Relaxed structures: In7P5Sb2

In In7P5Sb2, one In atom in 14 (site 1 of 7) was replaced by Ru, Cd or Sn. All runs used one cell of 28 atoms, in which the atoms and the lattice relaxed.

In7P5Sb2 (started in P1), relaxed in HSE06:
{"group": "Cm", "cell": {"a": 14.23, "b": 4.299, "c": 12.919, "beta": 95.61}, "sites": [["In", "2a", 0.0102, 0, 0.98], ["In", "2a", 0.0646, 0.5, 0.3043], ["In", "2a", 0.1395, 0, 0.5725], ["In", "2a", 0.2111, 0.5, 0.8399], ["In", "2a", 0.2981, 0, 0.1599], ["In", "2a", 0.3517, 0.5, 0.4371], ["In", "2a", 0.4266, 0, 0.7075], ["P", "2a", 0.0381, 0.5, 0.8767], ["P", "2a", 0.1759, 0.5, 0.4727], ["P", "2a", 0.2504, 0, 0.7418], ["P", "2a", 0.3906, 0, 0.3388], ["P", "2a", 0.4628, 0.5, 0.6071], ["Sb", "2a", 0.1056, 0, 0.1812], ["Sb", "2a", 0.325, 0.5, 0.0305]]}

Ru substituting for In (site 1 of 7) in In7P5Sb2 (P1), 1 in 14, relaxed in r2SCAN:
28
Lattice="7.0532 2.1457 0.0149 -0.0021 8.5897 0.0019 -1.2552 -4.2918 12.6855" pbc="T T T"
Sb 4.927 6.45 0.321
Sb 4.585 2.13 0.417
Sb 1.16 4.334 1.936
In 3.989 4.355 1.963
In 4.065 8.518 2.041
Sb 1.302 -0.027 2.278
In 0.521 2.22 3.747
In 0.518 6.377 3.814
P 5.052 4.311 4.282
P 5.084 8.574 4.363
In 4.394 2.164 5.563
In 4.405 6.424 5.618
P 1.844 2.176 5.948
P 1.859 6.414 5.995
In 1.206 0.012 7.23
In 1.225 4.282 7.301
P 5.728 2.158 7.751
P 5.746 6.425 7.822
In 5.104 0.018 9.065
In 5.105 4.267 9.115
P 2.561 0.002 9.411
P 2.54 4.297 9.49
In 1.862 -2.113 10.72
In 1.93 2.117 10.744
P -0.645 -2.027 11.285
P -0.589 2.042 11.324
Ru -0.973 0.009 12.223
In -1.043 4.307 12.392

Ru substituting for In (site 1 of 7) in In7P5Sb2 (P1), 1 in 14, relaxed in PBEsol:
28
Lattice="7.0148 2.1267 0.0059 -0.0031 8.5173 -0.0006 -1.2631 -4.259 12.6689" pbc="T T T"
Sb 4.908 6.4 0.306
Sb 4.568 2.107 0.413
Sb 1.146 4.294 1.915
In 3.966 4.323 1.962
In 4.033 8.439 2.047
Sb 1.279 -0.032 2.257
In 0.513 2.203 3.748
In 0.512 6.312 3.816
P 5.018 4.275 4.272
P 5.052 8.5 4.355
In 4.362 2.146 5.551
In 4.376 6.368 5.612
P 1.827 2.155 5.938
P 1.844 6.359 5.987
In 1.19 0.01 7.222
In 1.21 4.243 7.292
P 5.688 2.14 7.728
P 5.708 6.367 7.804
In 5.067 0.019 9.037
In 5.062 4.228 9.093
P 2.541 -0.001 9.393
P 2.513 4.26 9.477
In 1.838 -2.094 10.707
In 1.901 2.092 10.72
P -0.658 -1.998 11.259
P -0.605 2.006 11.301
Ru -0.982 0.003 12.208
In -1.044 4.269 12.345

Ru substituting for In (site 1 of 7) in In7P5Sb2 (P1), 1 in 14, relaxed in HSE06:
28
Lattice="7.0439 2.1454 0.0203 -0.0005 8.5834 0.0099 -1.2482 -4.277 12.663" pbc="T T T"
Sb 4.916 6.447 0.346
Sb 4.563 2.14 0.42
Sb 1.146 4.343 1.953
In 3.969 4.354 1.965
In 4.075 8.526 2.041
Sb 1.317 -0.019 2.283
In 0.528 2.219 3.737
In 0.528 6.389 3.815
P 5.052 4.313 4.271
P 5.087 8.574 4.36
In 4.394 2.169 5.549
In 4.409 6.422 5.611
P 1.847 2.183 5.938
P 1.864 6.417 5.993
In 1.211 0.02 7.217
In 1.229 4.284 7.293
P 5.724 2.163 7.738
P 5.742 6.424 7.818
In 5.098 0.023 9.047
In 5.103 4.266 9.109
P 2.558 0.012 9.4
P 2.541 4.298 9.482
In 1.865 -2.107 10.698
In 1.942 2.122 10.742
P -0.64 -2.022 11.254
P -0.58 2.045 11.312
Ru -0.971 0.015 12.217
In -1.051 4.314 12.41

Cd substituting for In (site 1 of 7) in In7P5Sb2 (P1), 1 in 14, relaxed in r2SCAN:
28
Lattice="7.1049 2.1287 -0.0216 0.0015 8.5098 0.0008 -1.3319 -4.254 13.0082" pbc="T T T"
Sb 4.566 2.14 0.376
Sb 4.621 6.373 0.388
In 3.959 4.274 2.109
In 3.998 8.497 2.087
Sb 1.232 0.007 2.324
Sb 1.191 4.253 2.293
In 0.518 2.153 4.002
In 0.52 6.363 3.996
P 5.094 4.251 4.39
P 5.098 8.52 4.385
In 4.422 2.129 5.698
In 4.42 6.386 5.673
P 1.879 2.121 6.162
P 1.882 6.39 6.156
In 1.221 -0.001 7.479
In 1.231 4.257 7.465
P 5.778 6.388 7.848
P 5.774 2.124 7.886
In 5.13 -0.016 9.194
In 5.154 4.272 9.186
P 2.606 4.25 9.635
P 2.578 0.004 9.658
In 1.86 -2.143 10.901
In 1.877 2.143 10.941
P -0.629 -2.141 11.382
P -0.625 2.136 11.39
Cd -1.123 -0.003 12.656
In -1.157 4.254 12.689

Cd substituting for In (site 1 of 7) in In7P5Sb2 (P1), 1 in 14, relaxed in PBEsol:
28
Lattice="7.0641 2.1159 -0.0243 0.0021 8.4565 0.001 -1.3298 -4.227 12.9465" pbc="T T T"
Sb 4.536 2.131 0.375
Sb 4.608 6.329 0.384
In 3.93 4.251 2.106
In 3.978 8.441 2.078
Sb 1.221 0.006 2.307
Sb 1.171 4.228 2.262
In 0.515 2.143 3.979
In 0.518 6.321 3.976
P 5.064 4.224 4.371
P 5.069 8.468 4.365
In 4.393 6.347 5.645
In 4.394 2.117 5.671
P 1.866 2.109 6.13
P 1.871 6.35 6.126
In 1.211 0 7.443
In 1.222 4.231 7.43
P 5.738 2.111 7.848
P 5.744 6.349 7.81
In 5.096 -0.016 9.148
In 5.122 4.246 9.14
P 2.56 0.006 9.613
P 2.589 4.222 9.591
In 1.846 -2.129 10.847
In 1.863 2.13 10.894
P -0.632 -2.122 11.332
P -0.628 2.117 11.341
Cd -1.122 -0.004 12.585
In -1.158 4.228 12.627

Cd substituting for In (site 1 of 7) in In7P5Sb2 (P1), 1 in 14, relaxed in HSE06:
28
Lattice="7.0888 2.129 -0.0174 -0.0032 8.5265 -0.0012 -1.3182 -4.2647 12.983" pbc="T T T"
Sb 4.555 2.138 0.379
Sb 4.596 6.383 0.399
In 3.96 4.272 2.1
In 3.993 8.516 2.083
Sb 1.234 0.008 2.319
Sb 1.191 4.265 2.293
In 0.524 2.158 3.987
In 0.522 6.381 3.981
P 5.084 4.255 4.382
P 5.086 8.533 4.379
In 4.417 2.13 5.687
In 4.412 6.395 5.659
P 1.876 2.123 6.149
P 1.877 6.4 6.143
In 1.23 4.264 7.446
In 1.223 -0.003 7.462
P 5.764 6.394 7.836
P 5.762 2.123 7.875
In 5.124 -0.022 9.178
In 5.147 4.276 9.172
P 2.574 -0.001 9.642
P 2.598 4.255 9.62
In 1.864 -2.15 10.884
In 1.882 2.143 10.921
P -0.625 -2.152 11.362
P -0.621 2.138 11.373
Cd -1.109 -0.009 12.635
In -1.145 4.26 12.664

Sn substituting for In (site 1 of 7) in In7P5Sb2 (P1), 1 in 14, relaxed in r2SCAN:
28
Lattice="7.1228 2.17 0.0293 0.0015 8.675 0.0128 -1.2484 -4.3186 12.886" pbc="T T T"
Sb 4.578 2.168 0.406
Sb 4.607 6.527 0.423
In 4.073 4.333 2.078
In 4.062 8.696 2.111
Sb 1.28 0 2.339
Sb 1.286 4.363 2.39
In 0.534 2.155 3.937
In 0.526 6.541 3.967
P 5.131 4.344 4.398
P 5.128 8.688 4.421
In 4.454 2.182 5.668
In 4.46 6.509 5.666
P 1.902 2.179 6.111
P 1.913 6.52 6.126
In 1.267 0.01 7.39
In 1.268 4.347 7.389
P 5.828 2.178 7.858
P 5.83 6.514 7.853
In 5.179 0.001 9.12
In 5.195 4.349 9.135
P 2.63 0.01 9.577
P 2.643 4.354 9.572
In 1.963 -2.164 10.823
In 1.983 2.187 10.823
P -0.56 -2.197 11.278
P -0.542 2.223 11.3
Sn -1.021 0.011 12.613
In -1.081 4.352 12.646

Sn substituting for In (site 1 of 7) in In7P5Sb2 (P1), 1 in 14, relaxed in PBEsol:
28
Lattice="7.0898 2.1581 0.0297 0.0011 8.629 0.0144 -1.2422 -4.2931 12.8116" pbc="T T T"
Sb 4.559 2.155 0.402
Sb 4.569 6.496 0.424
In 4.062 4.307 2.069
In 4.049 8.654 2.111
Sb 1.279 0 2.322
Sb 1.284 4.34 2.367
In 0.529 2.143 3.911
In 0.523 6.505 3.943
P 5.108 4.323 4.379
P 5.108 8.641 4.409
In 4.431 2.172 5.638
In 4.438 6.474 5.642
P 1.893 2.171 6.072
P 1.903 6.484 6.09
In 1.26 0.012 7.341
In 1.26 4.324 7.348
P 5.803 2.169 7.813
P 5.805 6.481 7.817
In 5.157 0.006 9.068
In 5.169 4.324 9.086
P 2.621 0.011 9.516
P 2.63 4.333 9.519
In 1.955 -2.148 10.757
In 1.973 2.173 10.754
P -0.556 -2.176 11.216
P -0.538 2.208 11.237
Sn -1.032 0.014 12.541
In -1.072 4.331 12.572

Sn substituting for In (site 1 of 7) in In7P5Sb2 (P1), 1 in 14, relaxed in HSE06:
28
Lattice="7.1085 2.1669 0.0172 0.002 8.6612 -0.0126 -1.2566 -4.3495 12.9083" pbc="T T T"
Sb 4.568 2.156 0.4
Sb 4.6 6.496 0.399
In 4.058 4.317 2.065
In 4.052 8.67 2.071
Sb 1.275 -0.014 2.342
Sb 1.278 4.32 2.388
In 0.529 6.509 3.941
In 0.532 2.133 3.95
P 5.115 4.318 4.382
P 5.119 8.659 4.379
In 4.45 6.49 5.634
In 4.445 2.159 5.659
P 1.9 2.148 6.12
P 1.904 6.489 6.104
In 1.262 -0.013 7.401
In 1.263 4.323 7.379
P 5.811 6.491 7.823
P 5.81 2.156 7.853
In 5.162 -0.015 9.122
In 5.175 4.336 9.114
P 2.617 -0.018 9.59
P 2.627 4.325 9.567
In 1.946 -2.183 10.843
In 1.967 2.162 10.823
P -0.575 -2.22 11.3
P -0.557 2.191 11.291
Sn -1.022 -0.014 12.628
In -1.089 4.315 12.645
